Relaxed structures: SnCN2H5I3

In SnCN2H5I3, every I atom was replaced by Cl or Br. Each began in the structure of SnCN2H5I3, and the atoms and the lattice relaxed within its symmetry.

SnCN2H5I3 (Amm2), unstable to distortion according to a learned potential, relaxed in PBEsol (Quantum ESPRESSO):
{"group": "Amm2", "cell": {"a": 6.392, "b": 8.707, "c": 8.832}, "sites": [["C", "2a", 0, 0, 0.0876], ["H", "2a", 0, 0, 0.9628], ["H", "4c", 0.1936, 0, 0.2733], ["H", "4c", 0.3144, 0, 0.0919], ["I", "2a", 0, 0, 0.5836], ["I", "4e", 0.5, 0.2326, 0.888], ["N", "4c", 0.1809, 0, 0.1568], ["Sn", "2b", 0.5, 0, 0.6191]]}

SnCN2H5Cl3 (Amm2), unstable to distortion according to a learned potential, relaxed in PBEsol (Quantum ESPRESSO):
{"group": "Amm2", "cell": {"a": 5.95, "b": 8.288, "c": 7.69}, "sites": [["C", "2a", 0, 0, 0.082], ["Cl", "2a", 0, 0, 0.5885], ["Cl", "4e", 0.5, 0.2075, 0.8719], ["H", "2a", 0, 0, 0.9384], ["H", "4c", 0.2016, 0, 0.2966], ["H", "4c", 0.3355, 0, 0.0874], ["N", "4c", 0.1932, 0, 0.1626], ["Sn", "2b", 0.5, 0, 0.6273]]}

SnCN2H5Br3 (Amm2), unstable to distortion according to a learned potential, relaxed in PBEsol (Quantum ESPRESSO):
{"group": "Amm2", "cell": {"a": 6.109, "b": 8.35, "c": 8.193}, "sites": [["Br", "2a", 0, 0, 0.5866], ["Br", "4e", 0.5, 0.2224, 0.8811], ["C", "2a", 0, 0, 0.0836], ["H", "2a", 0, 0, 0.9489], ["H", "4c", 0.1998, 0, 0.2843], ["H", "4c", 0.3277, 0, 0.0883], ["N", "4c", 0.1887, 0, 0.1587], ["Sn", "2b", 0.5, 0, 0.6292]]}

SnCN2H5Br3 (Amm2), held on the lattice of SnCN2H5I3, relaxed in PBEsol (Quantum ESPRESSO):
{"group": "Amm2", "cell": {"a": 6.394, "b": 8.702, "c": 8.837}, "sites": [["Br", "2a", 0, 0, 0.5564], ["Br", "4e", 0.5, 0.236, 0.3996], ["C", "2a", 0, 0, 0.0898], ["H", "2a", 0, 0, 0.9653], ["H", "4c", 0.1909, 0, 0.2764], ["H", "4c", 0.3146, 0, 0.0965], ["N", "4c", 0.1804, 0, 0.1596], ["Sn", "2b", 0.5, 0, 0.5978]]}
